Relaxed structures: Mg2Y3Sc

One point defect at a time was put into Mg2Y3Sc: Sc-on-Mg antisite; Y-on-Sc antisite; Y vacancy (next to 8 Mg and 6 Y). The perfect cell has 54 atoms. Its lattice was held, and the atoms relaxed.

Mg2Y3Sc (P4/mmm), relaxed in PBEsol:
{"group": "P4/mmm", "cell": {"a": 3.627, "c": 12.28}, "sites": [["Mg", "2h", 0.5, 0.5, 0.1635], ["Sc", "1d", 0.5, 0.5, 0.5], ["Y", "1a", 0, 0, 0], ["Y", "2g", 0, 0, 0.3288]]}

Mg2Y3Sc (P4/mmm), relaxed in r2SCAN+rVV10:
{"group": "P4/mmm", "cell": {"a": 3.709, "c": 12.218}, "sites": [["Mg", "2h", 0.5, 0.5, 0.1644], ["Sc", "1d", 0.5, 0.5, 0.5], ["Y", "1a", 0, 0, 0], ["Y", "2g", 0, 0, 0.3291]]}

A neutral Sc-on-Mg antisite in Mg2Y3Sc (P4/mmm), 54-atom cell, relaxed in r2SCAN (doubtful: the result may have an error that comes from the set-up or the analysis):
{"group": "P4mm", "cell": {"a": 11.141, "c": 12.306}, "sites": [["Mg", "1a", 0, 0, 0.8384], ["Mg", "4d", 0.3284, 0.3284, 0.8354], ["Mg", "4d", 0.3382, 0.3382, 0.1602], ["Mg", "4e", 0, 0.328, 0.8361], ["Mg", "4e", 0, 0.3325, 0.1665], ["Sc", "1a", 0, 0, 0.1861], ["Sc", "1a", 0, 0, 0.4853], ["Sc", "4d", 0.3349, 0.3349, 0.5022], ["Sc", "4e", 0, 0.3348, 0.4973], ["Y", "1b", 0.5, 0.5, 0.3311], ["Y", "1b", 0.5, 0.5, 0.6781], ["Y", "1b", 0.5, 0.5, 0.9886], ["Y", "4d", 0.1646, 0.1646, 0.6652], ["Y", "4d", 0.1651, 0.1651, 0.0079], ["Y", "4d", 0.173, 0.173, 0.3275], ["Y", "4f", 0.1649, 0.5, 0.9983], ["Y", "4f", 0.1653, 0.5, 0.6726], ["Y", "4f", 0.169, 0.5, 0.3291]]}

A neutral Sc-on-Mg antisite in Mg2Y3Sc (P4/mmm), 54-atom cell, relaxed in PBEsol (doubtful: the result may have an error that comes from the set-up or the analysis):
{"group": "P4mm", "cell": {"a": 10.881, "c": 12.28}, "sites": [["Mg", "1a", 0, 0, 0.8396], ["Mg", "4d", 0.3247, 0.3247, 0.8354], ["Mg", "4d", 0.3414, 0.3414, 0.1579], ["Mg", "4e", 0, 0.3235, 0.8375], ["Mg", "4e", 0, 0.3376, 0.1666], ["Sc", "1a", 0, 0, 0.189], ["Sc", "1a", 0, 0, 0.4826], ["Sc", "4d", 0.3354, 0.3354, 0.5036], ["Sc", "4e", 0, 0.3358, 0.4963], ["Y", "1b", 0.5, 0.5, 0.3351], ["Y", "1b", 0.5, 0.5, 0.6821], ["Y", "1b", 0.5, 0.5, 0.9799], ["Y", "4d", 0.1637, 0.1637, 0.662], ["Y", "4d", 0.1649, 0.1649, 0.0136], ["Y", "4d", 0.1748, 0.1748, 0.3248], ["Y", "4f", 0.1639, 0.5, 0.6741], ["Y", "4f", 0.1647, 0.5, 0.9961], ["Y", "4f", 0.1708, 0.5, 0.3301]]}

A neutral Sc-on-Mg antisite in Mg2Y3Sc (P4/mmm), 54-atom cell, relaxed in r2SCAN+rVV10 (doubtful: the result may have an error that comes from the set-up or the analysis):
{"group": "P4mm", "cell": {"a": 11.127, "c": 12.218}, "sites": [["Mg", "1a", 0, 0, 0.8381], ["Mg", "4d", 0.3289, 0.3289, 0.8353], ["Mg", "4d", 0.3378, 0.3378, 0.1604], ["Mg", "4e", 0, 0.3286, 0.8359], ["Mg", "4e", 0, 0.3322, 0.1665], ["Sc", "1a", 0, 0, 0.1859], ["Sc", "1a", 0, 0, 0.4856], ["Sc", "4d", 0.3349, 0.3349, 0.5023], ["Sc", "4e", 0, 0.3346, 0.4974], ["Y", "1b", 0.5, 0.5, 0.3307], ["Y", "1b", 0.5, 0.5, 0.6776], ["Y", "1b", 0.5, 0.5, 0.9897], ["Y", "4d", 0.1646, 0.1646, 0.6657], ["Y", "4d", 0.1651, 0.1651, 0.0071], ["Y", "4d", 0.1729, 0.1729, 0.3277], ["Y", "4f", 0.165, 0.5, 0.9985], ["Y", "4f", 0.1653, 0.5, 0.6724], ["Y", "4f", 0.1688, 0.5, 0.329]]}

A neutral Y-on-Sc antisite in Mg2Y3Sc (P4/mmm), 54-atom cell, relaxed in r2SCAN (doubtful: the result may have an error that comes from the set-up or the analysis):
{"group": "P4/mmm", "cell": {"a": 11.141, "c": 12.306}, "sites": [["Mg", "2g", 0, 0, 0.1553], ["Mg", "8r", 0.3388, 0.3388, 0.1678], ["Mg", "8s", 0, 0.3393, 0.1606], ["Sc", "4k", 0.3237, 0.3237, 0.5], ["Sc", "4m", 0, 0.3249, 0.5], ["Y", "1b", 0, 0, 0.5], ["Y", "1c", 0.5, 0.5, 0], ["Y", "2h", 0.5, 0.5, 0.3448], ["Y", "4j", 0.1706, 0.1706, 0], ["Y", "4n", 0.1713, 0.5, 0], ["Y", "8r", 0.1679, 0.1679, 0.3162], ["Y", "8t", 0.1655, 0.5, 0.3328]]}

A neutral Y-on-Sc antisite in Mg2Y3Sc (P4/mmm), 54-atom cell, relaxed in PBEsol (doubtful: the result may have an error that comes from the set-up or the analysis):
{"group": "P4/mmm", "cell": {"a": 10.881, "c": 12.28}, "sites": [["Mg", "2g", 0, 0, 0.1498], ["Mg", "8r", 0.3404, 0.3404, 0.1699], ["Mg", "8s", 0, 0.3414, 0.1593], ["Sc", "4k", 0.3191, 0.3191, 0.5], ["Sc", "4m", 0, 0.3202, 0.5], ["Y", "1b", 0, 0, 0.5], ["Y", "1c", 0.5, 0.5, 0], ["Y", "2h", 0.5, 0.5, 0.3513], ["Y", "4j", 0.1728, 0.1728, 0], ["Y", "4n", 0.174, 0.5, 0], ["Y", "8r", 0.167, 0.167, 0.3139], ["Y", "8t", 0.165, 0.5, 0.3351]]}

A neutral Y-on-Sc antisite in Mg2Y3Sc (P4/mmm), 54-atom cell, relaxed in r2SCAN+rVV10 (doubtful: the result may have an error that comes from the set-up or the analysis):
{"group": "P4/mmm", "cell": {"a": 11.127, "c": 12.218}, "sites": [["Mg", "2g", 0, 0, 0.155], ["Mg", "8r", 0.3389, 0.3389, 0.1682], ["Mg", "8s", 0, 0.3395, 0.1607], ["Sc", "4k", 0.3235, 0.3235, 0.5], ["Sc", "4m", 0, 0.3244, 0.5], ["Y", "1b", 0, 0, 0.5], ["Y", "1c", 0.5, 0.5, 0], ["Y", "2h", 0.5, 0.5, 0.345], ["Y", "4j", 0.1708, 0.1708, 0], ["Y", "4n", 0.1715, 0.5, 0], ["Y", "8r", 0.1678, 0.1678, 0.316], ["Y", "8t", 0.1654, 0.5, 0.333]]}

A neutral Y vacancy (next to 8 Mg and 6 Y) in Mg2Y3Sc (P4/mmm), 54-atom cell, relaxed in r2SCAN (doubtful: the result may have an error that comes from the set-up or the analysis):
{"group": "P4/mmm", "cell": {"a": 11.141, "c": 12.306}, "sites": [["Mg", "2h", 0.5, 0.5, 0.1532], ["Mg", "8r", 0.1547, 0.1547, 0.1627], ["Mg", "8t", 0.1604, 0.5, 0.1609], ["Sc", "1d", 0.5, 0.5, 0.5], ["Sc", "4k", 0.1792, 0.1792, 0.5], ["Sc", "4o", 0.1813, 0.5, 0.5], ["Y", "2g", 0, 0, 0.3517], ["Y", "4j", 0.3287, 0.3287, 0], ["Y", "4l", 0, 0.332, 0], ["Y", "8r", 0.3323, 0.3323, 0.3145], ["Y", "8s", 0, 0.3345, 0.3326]]}

A neutral Y vacancy (next to 8 Mg and 6 Y) in Mg2Y3Sc (P4/mmm), 54-atom cell, relaxed in PBEsol (doubtful: the result may have an error that comes from the set-up or the analysis):
{"group": "P4/mmm", "cell": {"a": 10.881, "c": 12.28}, "sites": [["Mg", "2h", 0.5, 0.5, 0.1505], ["Mg", "8r", 0.1536, 0.1536, 0.1623], ["Mg", "8t", 0.1593, 0.5, 0.1602], ["Sc", "1d", 0.5, 0.5, 0.5], ["Sc", "4k", 0.1819, 0.1819, 0.5], ["Sc", "4o", 0.1832, 0.5, 0.5], ["Y", "2g", 0, 0, 0.3545], ["Y", "4j", 0.3274, 0.3274, 0], ["Y", "4l", 0, 0.3311, 0], ["Y", "8r", 0.3324, 0.3324, 0.3138], ["Y", "8s", 0, 0.3341, 0.3334]]}

A neutral Y vacancy (next to 8 Mg and 6 Y) in Mg2Y3Sc (P4/mmm), 54-atom cell, relaxed in r2SCAN+rVV10 (doubtful: the result may have an error that comes from the set-up or the analysis):
{"group": "P4/mmm", "cell": {"a": 11.127, "c": 12.218}, "sites": [["Mg", "2h", 0.5, 0.5, 0.1536], ["Mg", "8r", 0.1545, 0.1545, 0.1623], ["Mg", "8t", 0.1605, 0.5, 0.1611], ["Sc", "1d", 0.5, 0.5, 0.5], ["Sc", "4k", 0.1792, 0.1792, 0.5], ["Sc", "4o", 0.1815, 0.5, 0.5], ["Y", "2g", 0, 0, 0.3516], ["Y", "4j", 0.3288, 0.3288, 0], ["Y", "4l", 0, 0.3325, 0], ["Y", "8r", 0.3322, 0.3322, 0.3145], ["Y", "8s", 0, 0.3345, 0.3327]]}
